Computed properties of Hf3TaC4 (R-3m)

Hf3TaC4 was derived from Zr3TaC4 (R-3m; itself made from Zr3NbC4 by substitution) by replacing Zr by Hf.

We optimised the atoms and lattice with plane-wave PBE in VASP, keeping the symmetry. For comparison we relaxed it with the machine-learned potential PET-OMat-S.

Computing times, on virtual CPUs of a shared server
Method | k-points | One run
PBE (VASP) | 12×12×12 | 2.8 min on 2 CPUs
r2SCAN+SOC (VASP) | 12×12×12 | 11 min on 16 CPUs
PET-OMat-S | n/a | under 1 s on 1 CPU
One run is the wall time to compute the 8-atom cell from scratch, at fixed geometry with those k-points, plus any analysis of its bands, orbitals and charges, which differs between methods.

The density of states is a broadened average over interpolated bands, and can be 20% or more from the value at the Fermi level itself. The formation energy's elemental references include diamond-cubic C.

The crystal is trigonal (R-3m). Its primitive cell in extended XYZ format, in Å:
8
Lattice="-1.6256 2.8156 0 -1.6256 -2.8156 0 0 -1.8771 10.6376" pbc="T T T"
C -1.626 -0.939 9.378
C -1.626 0.939 6.672
C -1.626 -0.939 1.26
C -1.626 -2.816 3.966
Hf -1.626 0.939 2.637
Hf -1.626 -0.939 5.319
Hf -1.626 -2.816 8.001
Ta 0 0 0

Formation energy (eV/atom): PBE gives −0.947, PET-OMat-S gives −0.947
Volume per atom (Å³): PBE gives 12.17, PET-OMat-S gives 12.16
Bulk modulus (GPa): PET-OMat-S gives 249
Density of states at E_F (states/eV per atom): PBE gives 0.22

It has no band gap in PBE, and the states at the Fermi level are mainly Ta d, C p and Hf d.

A sample of this composition has been made, with a cell that fits Fm-3m (Deadmore, 1966).

At 0 K, PET-OMat-S finds no imaginary vibration in a supercell of 32 atoms.